Relaxed structures: SnSi2CGe2

In SnSi2CGe2, every Sn atom was replaced by Hf or Pb. Each began in the structure of SnSi2CGe2, and the atoms and the lattice relaxed within its symmetry.

SnSi2CGe2 (P3m1), unstable to distortion according to a learned potential, relaxed in PBEsol (GPAW) (doubtful: the cell's symmetry or starting geometry may have kept it from a lower structure):
{"group": "P3m1", "cell": {"a": 3.731, "c": 9.594}, "sites": [["C", "1a", 0, 0, 0.0896], ["Ge", "1b", "1/3", "2/3", 0.7938], ["Ge", "1c", "2/3", "1/3", 0.3819], ["Si", "1a", 0, 0, 0.2881], ["Si", "1b", "1/3", "2/3", 0.0434], ["Sn", "1c", "2/3", "1/3", 0.6532]]}

PbSi2CGe2 (P3m1), unstable to distortion according to a learned potential, relaxed in PBEsol (GPAW) (doubtful: the cells may differ in a second way, such as a distortion that only some of them made, so their differences needn't come from the stated change):
{"group": "P3m1", "cell": {"a": 3.202, "c": 12.271}, "sites": [["C", "1a", 0, 0, 0.0957], ["Ge", "1b", "1/3", "2/3", 0.8452], ["Ge", "1c", "2/3", "1/3", 0.3795], ["Pb", "1c", "2/3", "1/3", 0.6341], ["Si", "1a", 0, 0, 0.2495], ["Si", "1b", "1/3", "2/3", 0.046]]}

PbSi2CGe2 (P3m1), held on the lattice of SnSi2CGe2, relaxed in PBEsol (GPAW):
{"group": "P3m1", "cell": {"a": 3.731, "c": 9.593}, "sites": [["C", "1a", 0, 0, 0.0889], ["Ge", "1b", "1/3", "2/3", 0.8023], ["Ge", "1c", "2/3", "1/3", 0.3748], ["Pb", "1c", "2/3", "1/3", 0.6494], ["Si", "1a", 0, 0, 0.2856], ["Si", "1b", "1/3", "2/3", 0.049]]}
